Relaxed structures: Mo2N

A uniaxial stress strained Mo2N along [110]. Positive strain is tensile. The atoms and the rest of the lattice relaxed, so that the only stress is the imposed one.

Mo2N (I41/amd), unstable to distortion according to a learned potential, relaxed in r2SCAN (VASP):
{"group": "I4_1/amd", "origin": 2, "cell": {"a": 4.26, "c": 7.937}, "sites": [["Mo", "8e", 0, 0.25, 0.1114], ["N", "4b", 0, 0.25, 0.375]]}

Mo2N (I41/amd), unstable to distortion according to a learned potential, relaxed in MS1 (VASP):
{"group": "I4_1/amd", "origin": 2, "cell": {"a": 4.246, "c": 7.945}, "sites": [["Mo", "8e", 0, 0.25, 0.1118], ["N", "4b", 0, 0.25, 0.375]]}

Mo2N (I41/amd), unstable to distortion according to a learned potential, relaxed in SCAN (VASP):
{"group": "I4_1/amd", "origin": 2, "cell": {"a": 4.25, "c": 7.903}, "sites": [["Mo", "8e", 0, 0.25, 0.1107], ["N", "4b", 0, 0.25, 0.375]]}

Mo2N (I41/amd), +0.8% uniaxial strain along [110], relaxed in r2SCAN (VASP):
{"group": "Fddd", "origin": 2, "cell": {"a": 6.015, "b": 6.073, "c": 7.911}, "sites": [["Mo", "16g", 0.125, 0.125, 0.3891], ["N", "8a", 0.125, 0.125, 0.125]]}

Mo2N (I41/amd), +0.8% uniaxial strain along [110], relaxed in PBEsol (VASP):
{"group": "Fddd", "origin": 2, "cell": {"a": 5.949, "b": 6.01, "c": 7.934}, "sites": [["Mo", "16g", 0.125, 0.125, 0.3861], ["N", "8a", 0.125, 0.125, 0.125]]}

Mo2N (I41/amd), +1.6% uniaxial strain along [110], relaxed in r2SCAN (VASP):
{"group": "Fddd", "origin": 2, "cell": {"a": 6.006, "b": 6.121, "c": 7.885}, "sites": [["Mo", "16g", 0.125, 0.125, 0.3895], ["N", "8a", 0.125, 0.125, 0.125]]}

Mo2N (I41/amd), +1.6% uniaxial strain along [110], relaxed in PBEsol (VASP):
{"group": "Fddd", "origin": 2, "cell": {"a": 5.938, "b": 6.058, "c": 7.91}, "sites": [["Mo", "16g", 0.125, 0.125, 0.3865], ["N", "8a", 0.125, 0.125, 0.125]]}

Mo2N (I41/amd), +2.4% uniaxial strain along [110], relaxed in r2SCAN (VASP):
{"group": "Fddd", "origin": 2, "cell": {"a": 5.996, "b": 6.17, "c": 7.86}, "sites": [["Mo", "16g", 0.125, 0.125, 0.39], ["N", "8a", 0.125, 0.125, 0.125]]}

Mo2N (I41/amd), +2.4% uniaxial strain along [110], relaxed in PBEsol (VASP):
{"group": "Fddd", "origin": 2, "cell": {"a": 5.927, "b": 6.105, "c": 7.885}, "sites": [["Mo", "16g", 0.125, 0.125, 0.3869], ["N", "8a", 0.125, 0.125, 0.125]]}

Mo2N (I41/amd), +2.4% uniaxial strain along [110], relaxed in MS1 (VASP):
{"group": "Fddd", "origin": 2, "cell": {"a": 5.973, "b": 6.149, "c": 7.87}, "sites": [["Mo", "16g", 0.125, 0.125, 0.3896], ["N", "8a", 0.125, 0.125, 0.125]]}

Mo2N (I41/amd), +2.4% uniaxial strain along [110], relaxed in SCAN (VASP):
{"group": "Fddd", "origin": 2, "cell": {"a": 5.991, "b": 6.156, "c": 7.801}, "sites": [["Mo", "16g", 0.125, 0.125, 0.3917], ["N", "8a", 0.125, 0.125, 0.125]]}

Mo2N (I41/amd), +2.4% uniaxial strain along [110], other dimensions held, relaxed in r2SCAN (VASP):
{"group": "Fddd", "origin": 2, "cell": {"a": 6.025, "b": 6.17, "c": 7.937}, "sites": [["Mo", "16g", 0.125, 0.125, 0.3889], ["N", "8a", 0.125, 0.125, 0.125]]}

Mo2N (I41/amd), +2.4% uniaxial strain along [110], other dimensions held, relaxed in PBEsol (VASP):
{"group": "Fddd", "origin": 2, "cell": {"a": 5.962, "b": 6.105, "c": 7.958}, "sites": [["Mo", "16g", 0.125, 0.125, 0.3857], ["N", "8a", 0.125, 0.125, 0.125]]}
